Relaxed structures: In3Al2P3Sb2

Shear strain was applied to In3Al2P3Sb2 between [11-20] and [0001]. The strain is the decrease of the right angle between them, in hundredths of a radian. Indices refer to the conventional cell of the ordered crystal (R3m). Only the atoms relaxed in the strained cells.

In3Al2P3Sb2 (R3m), relaxed in optPBE-vdW (VASP):
{"group": "R3m", "cell": {"a": 4.291, "c": 52.946}, "sites": [["Al", "3a", 0, 0, 0.0522], ["Al", "3a", 0, 0, 0.6497], ["In", "3a", 0, 0, 0.2555], ["In", "3a", 0, 0, 0.4469], ["In", "3a", 0, 0, 0.8447], ["P", "3a", 0, 0, 0.3975], ["P", "3a", 0, 0, 0.6047], ["P", "3a", 0, 0, 0.7962], ["Sb", "3a", 0, 0, 0.0012], ["Sb", "3a", 0, 0, 0.2014]]}

In3Al2P3Sb2 (R3m), relaxed in r2SCAN+D3(BJ) (our DFT code):
{"group": "R3m", "cell": {"a": 4.218, "c": 52.016}, "sites": [["Al", "3a", 0, 0, 0.0523], ["Al", "3a", 0, 0, 0.6495], ["In", "3a", 0, 0, 0.2551], ["In", "3a", 0, 0, 0.4472], ["In", "3a", 0, 0, 0.845], ["P", "3a", 0, 0, 0.3978], ["P", "3a", 0, 0, 0.6043], ["P", "3a", 0, 0, 0.7963], ["Sb", "3a", 0, 0, 0.0013], ["Sb", "3a", 0, 0, 0.2013]]}

In3Al2P3Sb2 (R3m), relaxed in HSE12+SOC (our DFT code):
{"group": "R3m", "cell": {"a": 4.224, "c": 52.079}, "sites": [["Al", "3a", 0, 0, 0.3506], ["Al", "3a", 0, 0, 0.9478], ["In", "3a", 0, 0, 0.1549], ["In", "3a", 0, 0, 0.5527], ["In", "3a", 0, 0, 0.745], ["P", "3a", 0, 0, 0.2035], ["P", "3a", 0, 0, 0.3959], ["P", "3a", 0, 0, 0.602], ["Sb", "3a", 0, 0, 0.7988], ["Sb", "3a", 0, 0, 0.9988]]}

In3Al2P3Sb2 (R3m), relaxed in LDA (CP2K):
{"group": "R3m", "cell": {"a": 4.192, "c": 51.614}, "sites": [["Al", "3a", 0, 0, 0.0523], ["Al", "3a", 0, 0, 0.6497], ["In", "3a", 0, 0, 0.2552], ["In", "3a", 0, 0, 0.4471], ["In", "3a", 0, 0, 0.8449], ["P", "3a", 0, 0, 0.3977], ["P", "3a", 0, 0, 0.6043], ["P", "3a", 0, 0, 0.7963], ["Sb", "3a", 0, 0, 0.0012], ["Sb", "3a", 0, 0, 0.2013]]}

In3Al2P3Sb2 (R3m), +0.75% shear strain between [11-20] and [0001], relaxed in r2SCAN (our DFT code):
10
Lattice="-2.1194 -0.0079 3.6709 4.2388 0.0159 0 0.0653 17.4197 -2.4473" pbc="T T T"
P 2.181 14.167 -1.224
Al 2.184 16.531 -1.224
Sb -0.002 0.062 0
Al 0.01 2.728 0
Sb 0.029 10.517 0
In 0.063 13.332 0
P 2.14 6.787 1.224
In 2.15 9.328 1.224
P 0.011 3.373 2.447
In 0.021 5.952 2.447

In3Al2P3Sb2 (R3m), +0.75% shear strain between [11-20] and [0001], relaxed in PBEsol (our DFT code):
10
Lattice="-2.1106 -0.0079 3.6557 4.2212 0.0158 0 0.0651 17.3445 -2.4371" pbc="T T T"
P 2.172 14.1 -1.219
Al 2.176 16.461 -1.219
Sb -0.001 0.069 0
Al 0.011 2.73 0
Sb 0.028 10.476 0
In 0.062 13.283 0
P 2.131 6.75 1.219
In 2.14 9.276 1.219
P 0.011 3.353 2.437
In 0.021 5.919 2.437

In3Al2P3Sb2 (R3m), +0.75% shear strain between [11-20] and [0001], relaxed in HSE06 (our DFT code):
10
Lattice="-2.1171 -0.0079 3.6669 4.2341 0.0159 0 0.0653 17.3902 -2.4446" pbc="T T T"
P 2.175 14.137 -1.222
Al 2.181 16.501 -1.222
Sb -0.002 0.061 0
Al 0.01 2.722 0
Sb 0.033 10.495 0
In 0.059 13.302 0
P 2.138 6.779 1.222
In 2.152 9.32 1.222
P 0.01 3.371 2.445
In 0.022 5.947 2.445

In3Al2P3Sb2 (R3m), +0.75% shear strain between [11-20] and [0001], relaxed in HSE12+SOC (our DFT code):
10
Lattice="-2.1123 -0.0079 3.6586 4.2246 0.0158 0 0.0651 17.3594 -2.4391" pbc="T T T"
P 2.17 14.109 -1.22
Al 2.176 16.469 -1.22
Sb -0.003 0.061 0
Al 0.01 2.719 0
Sb 0.033 10.477 0
In 0.059 13.277 0
P 2.134 6.768 1.219
In 2.147 9.303 1.22
P 0.01 3.369 2.439
In 0.022 5.938 2.439

In3Al2P3Sb2 (R3m), +0.75% shear strain between [11-20] and [0001], relaxed in LDA (CP2K):
10
Lattice="-2.096 -0.0078 3.6304 4.1921 0.0157 0 0.0646 17.2053 -2.4203" pbc="T T T"
P 2.156 13.992 -1.21
Al 2.161 16.336 -1.21
Sb -0.001 0.063 0
Al 0.01 2.701 0
Sb 0.03 10.39 0
In 0.061 13.174 0
P 2.116 6.698 1.21
In 2.127 9.208 1.21
P 0.01 3.322 2.42
In 0.021 5.872 2.42

In3Al2P3Sb2 (R3m), +1.5% shear strain between [11-20] and [0001], relaxed in r2SCAN (our DFT code):
10
Lattice="-2.1194 -0.0159 3.6709 4.2388 0.0318 0 0.1307 17.4197 -2.4473" pbc="T T T"
P 2.243 14.175 -1.224
Al 2.251 16.538 -1.224
Sb -0.002 0.062 0
Al 0.021 2.728 0
Sb 0.057 10.517 0
In 0.125 13.332 0
P 2.16 6.794 1.224
In 2.179 9.336 1.224
P 0.022 3.373 2.447
In 0.042 5.952 2.447

In3Al2P3Sb2 (R3m), +1.5% shear strain between [11-20] and [0001], relaxed in PBEsol (our DFT code):
10
Lattice="-2.1106 -0.0158 3.6557 4.2212 0.0317 0 0.1301 17.3445 -2.4371" pbc="T T T"
P 2.232 14.107 -1.219
Al 2.241 16.469 -1.219
Sb -0.003 0.069 0
Al 0.022 2.73 0
Sb 0.058 10.477 0
In 0.125 13.283 0
P 2.151 6.758 1.219
In 2.17 9.283 1.219
P 0.022 3.353 2.437
In 0.043 5.919 2.437

In3Al2P3Sb2 (R3m), +1.5% shear strain between [11-20] and [0001], relaxed in HSE06 (our DFT code):
10
Lattice="-2.1171 -0.0159 3.6669 4.2341 0.0317 0 0.1305 17.3902 -2.4446" pbc="T T T"
P 2.234 14.145 -1.222
Al 2.246 16.508 -1.222
Sb -0.004 0.061 0
Al 0.019 2.722 0
Sb 0.066 10.496 0
In 0.119 13.302 0
P 2.159 6.787 1.222
In 2.186 9.328 1.222
P 0.021 3.371 2.444
In 0.043 5.947 2.445

In3Al2P3Sb2 (R3m), +1.5% shear strain between [11-20] and [0001], relaxed in HSE12+SOC (our DFT code):
10
Lattice="-2.1123 -0.0158 3.6586 4.2246 0.0317 0 0.1302 17.3594 -2.4391" pbc="T T T"
P 2.228 14.117 -1.22
Al 2.24 16.477 -1.22
Sb -0.005 0.061 0
Al 0.019 2.719 0
Sb 0.066 10.477 0
In 0.118 13.277 0
P 2.154 6.776 1.22
In 2.182 9.31 1.219
P 0.021 3.369 2.439
In 0.043 5.938 2.439

In3Al2P3Sb2 (R3m), +1.5% shear strain between [11-20] and [0001], relaxed in LDA (CP2K):
10
Lattice="-2.096 -0.0157 3.6304 4.1921 0.0314 0 0.1292 17.2053 -2.4203" pbc="T T T"
P 2.216 14 -1.21
Al 2.226 16.344 -1.21
Sb -0.002 0.063 0
Al 0.02 2.701 0
Sb 0.06 10.391 0
In 0.122 13.174 0
P 2.136 6.706 1.21
In 2.158 9.216 1.21
P 0.021 3.322 2.42
In 0.042 5.872 2.421

In3Al2P3Sb2 (R3m), +2.25% shear strain between [11-20] and [0001], relaxed in r2SCAN (our DFT code):
10
Lattice="-2.1194 -0.0238 3.6709 4.2388 0.0477 0 0.196 17.4197 -2.4473" pbc="T T T"
P 2.304 14.183 -1.224
Al 2.317 16.546 -1.224
Sb -0.003 0.062 0
Al 0.031 2.728 0
Sb 0.086 10.518 0.001
In 0.188 13.332 -0.001
P 2.18 6.802 1.224
In 2.21 9.344 1.225
P 0.033 3.373 2.447
In 0.063 5.952 2.448

In3Al2P3Sb2 (R3m), +2.25% shear strain between [11-20] and [0001], relaxed in PBEsol (our DFT code):
10
Lattice="-2.1106 -0.0237 3.6557 4.2212 0.0475 0 0.1952 17.3445 -2.4371" pbc="T T T"
P 2.293 14.115 -1.219
Al 2.306 16.477 -1.219
Sb -0.004 0.069 0
Al 0.033 2.73 0
Sb 0.087 10.477 0
In 0.187 13.283 0
P 2.172 6.766 1.218
In 2.2 9.291 1.219
P 0.034 3.353 2.437
In 0.064 5.919 2.437

In3Al2P3Sb2 (R3m), +2.25% shear strain between [11-20] and [0001], relaxed in optPBE-vdW (VASP):
10
Lattice="-2.1452 -0.0242 3.7156 4.2903 0.0483 0 0.1984 17.6498 -2.477" pbc="T T T"
P 2.335 14.391 -1.239
Al 2.346 16.774 -1.239
Sb -0.001 0.064 0
Al 0.03 2.765 0
Sb 0.087 10.665 0
In 0.193 13.528 -0.001
P 2.205 6.882 1.239
In 2.233 9.453 1.238
P 0.032 3.4 2.477
In 0.061 6.012 2.478

In3Al2P3Sb2 (R3m), +2.25% shear strain between [11-20] and [0001], relaxed in r2SCAN+D3(BJ) (our DFT code):
10
Lattice="-2.1091 -0.0237 3.653 4.2182 0.0475 0 0.195 17.3363 -2.4354" pbc="T T T"
P 2.295 14.114 -1.218
Al 2.306 16.468 -1.218
Sb -0.002 0.065 0
Al 0.031 2.717 0
Sb 0.082 10.471 0.001
In 0.19 13.267 -0.001
P 2.169 6.767 1.218
In 2.196 9.298 1.219
P 0.033 3.353 2.435
In 0.062 5.922 2.436

In3Al2P3Sb2 (R3m), +2.25% shear strain between [11-20] and [0001], relaxed in HSE06 (our DFT code):
10
Lattice="-2.1171 -0.0238 3.6669 4.2341 0.0476 0 0.1958 17.3902 -2.4446" pbc="T T T"
P 2.292 14.153 -1.223
Al 2.31 16.516 -1.222
Sb 4.228 0.108 0
Al 0.029 2.722 0
Sb 0.098 10.496 0.001
In 0.179 13.302 0
P 2.179 6.795 1.222
In 2.22 9.336 1.223
P 0.031 3.371 2.444
In 0.064 5.947 2.445

In3Al2P3Sb2 (R3m), +2.25% shear strain between [11-20] and [0001], relaxed in HSE12+SOC (our DFT code):
10
Lattice="-2.1123 -0.0238 3.6586 4.2246 0.0475 0 0.1953 17.3594 -2.4391" pbc="T T T"
P 2.286 14.125 -1.22
Al 2.304 16.485 -1.22
Sb 4.218 0.109 0
Al 0.029 2.719 0
Sb 0.099 10.477 0
In 0.177 13.277 0
P 2.175 6.783 1.22
In 2.216 9.318 1.22
P 0.031 3.369 2.439
In 0.065 5.938 2.439

In3Al2P3Sb2 (R3m), +2.25% shear strain between [11-20] and [0001], relaxed in LDA (CP2K):
10
Lattice="-2.096 -0.0235 3.6304 4.1921 0.0471 0 0.1938 17.2053 -2.4203" pbc="T T T"
P 2.276 14.007 -1.211
Al 2.291 16.352 -1.211
Sb -0.003 0.063 0
Al 0.03 2.701 0
Sb 0.089 10.391 0.001
In 0.184 13.174 0
P 2.156 6.714 1.21
In 2.189 9.224 1.211
P 0.031 3.322 2.42
In 0.062 5.872 2.421
